SrMgPd2Zn (I-4m2)

The starting structure is a calculated one from the Alexandria database (agm005022119).

How was it computed?
We optimised the atoms and lattice with plane-wave r2SCAN in our DFT code, keeping the symmetry. For comparison we relaxed it with PBEsol (our DFT code).

Computing times, on virtual CPUs of a shared AMD EPYC server
Method | k-points | One run
r2SCAN (our DFT code) | 9×9×9 | 68 s on 1 CPU
PBEsol (our DFT code) | 9×9×9 | 52 s on 1 CPU
SCAN+rVV10 (VASP) | 9×9×9 | not given
r2SCAN+SOC (our DFT code) | 9×9×9 | 3.3 min on 1 CPU
HSE06 (our DFT code) | 7×7×7 | 78 s on 4 CPUs
One run is the wall time to compute the 5-atom cell from scratch, at fixed geometry with those k-points, plus any analysis of its bands, orbitals and charges, which differs between methods.

The plasma energy is the unscreened one, from the bands' slopes on the Fermi surface, which was sampled on a fine grid of its own, and not on the k-mesh. It is not the plasmon's energy, which is shifted by transitions between bands. Among metals that have been measured, Drude fits to optical data mostly come within 10% of such values for simple and noble metals. They are up to about 40% lower for transition metals and their compounds, and lower still for strongly correlated ones. The mean over directions is a root mean square. The resistivity is only the part that phonons cause in a perfect, ordered crystal, by the Boltzmann equation with harmonic phonons and no thermal expansion. In tests, half of 74 compounds measured 1.1 to 2 times r2SCAN's value, or 1.2 to 2.1 times PBEsol's, in part from their defects. A quarter measured more, carbides often several times as much, and a few about a third less than was computed. The mean over directions is the inverse of the mean conductivity, and is near a polycrystal's value.

What does the calculation predict?
Method | Formation energy (eV/atom) | Volume per atom (Å³) | Resistivity from phonons at 300 K (mean over directions), in μΩ cm | Drude plasma energy (mean over directions), in eV
r2SCAN | −0.579 | 20.75 | 9.6 | 4.88
PBEsol | −0.526 | 20.29 | 9.1 | 4.85

It has no band gap in r2SCAN. It has none in HSE06 either.

What is known of its stability?
At 0 K, r2SCAN finds no imaginary vibration in a supercell of 135 atoms.

Where are the atoms?
The crystal is tetragonal (I-4m2). Its primitive cell in fractional coordinates:
a, b, c = 4.238, 4.238, 6.509 Å; α, β, γ = 109°, 71°, 90°
Mg 0.25 0.25 0.5
Zn 0.75 0.75 0.5
Sr 0 0 0
Pd 0.383 0.617 0.2341
Pd 0.617 0.383 0.7659